Relaxed structures: ZnMn2O4

Biaxial strain was applied to ZnMn2O4 in the (001) plane. Positive strain is tensile. Indices refer to the conventional cell of the ordered crystal (Imma). The atoms and the rest of the lattice relaxed, so that the only stress is the imposed one.

ZnMn2O4 (Imma), spin-polarized, relaxed in PBE (GPAW):
{"group": "Imma", "cell": {"a": 5.864, "b": 5.972, "c": 8.712}, "sites": [["Mn", "4c", 0.25, 0.25, 0.25], ["Mn", "4e", 0, 0.25, 0.8864], ["O", "8h", 0, 0.0319, 0.248], ["O", "8i", 0.2387, 0.25, 0.4699], ["Zn", "4b", 0, 0, 0.5]]}

ZnMn2O4 (Imma), -1% biaxial strain in the (001) plane, spin-polarized, relaxed in PBE (GPAW):
{"group": "Imma", "cell": {"a": 5.807, "b": 5.913, "c": 8.814}, "sites": [["Mn", "4c", 0.25, 0.25, 0.25], ["Mn", "4e", 0, 0.25, 0.8871], ["O", "8h", 0, 0.0291, 0.2491], ["O", "8i", 0.2405, 0.25, 0.4676], ["Zn", "4b", 0, 0, 0.5]]}

ZnMn2O4 (Imma), -0.5% biaxial strain in the (001) plane, spin-polarized, relaxed in PBE (GPAW):
{"group": "Imma", "cell": {"a": 5.836, "b": 5.943, "c": 8.762}, "sites": [["Mn", "4c", 0.25, 0.25, 0.25], ["Mn", "4e", 0, 0.25, 0.8867], ["O", "8h", 0, 0.0305, 0.2485], ["O", "8i", 0.2395, 0.25, 0.4688], ["Zn", "4b", 0, 0, 0.5]]}

ZnMn2O4 (Imma), +0.5% biaxial strain in the (001) plane, spin-polarized, relaxed in PBE (GPAW):
{"group": "Imma", "cell": {"a": 5.895, "b": 6.003, "c": 8.658}, "sites": [["Mn", "4c", 0.25, 0.25, 0.25], ["Mn", "4e", 0, 0.25, 0.886], ["O", "8h", 0, 0.0333, 0.2474], ["O", "8i", 0.2377, 0.25, 0.4711], ["Zn", "4b", 0, 0, 0.5]]}

ZnMn2O4 (Imma), +1% biaxial strain in the (001) plane, spin-polarized, relaxed in PBE (GPAW):
{"group": "Imma", "cell": {"a": 5.924, "b": 6.032, "c": 8.606}, "sites": [["Mn", "4c", 0.25, 0.25, 0.25], ["Mn", "4e", 0, 0.25, 0.8856], ["O", "8h", 0, 0.0347, 0.2468], ["O", "8i", 0.2368, 0.25, 0.4723], ["Zn", "4b", 0, 0, 0.5]]}

ZnMn2O4 (Imma), +1% biaxial strain in the (001) plane, other dimensions held, spin-polarized, relaxed in PBE (GPAW):
{"group": "Imma", "cell": {"a": 5.924, "b": 6.032, "c": 8.71}, "sites": [["Mn", "4c", 0.25, 0.25, 0.25], ["Mn", "4e", 0, 0.25, 0.8871], ["O", "8h", 0, 0.0341, 0.2471], ["O", "8i", 0.2371, 0.25, 0.4704], ["Zn", "4b", 0, 0, 0.5]]}
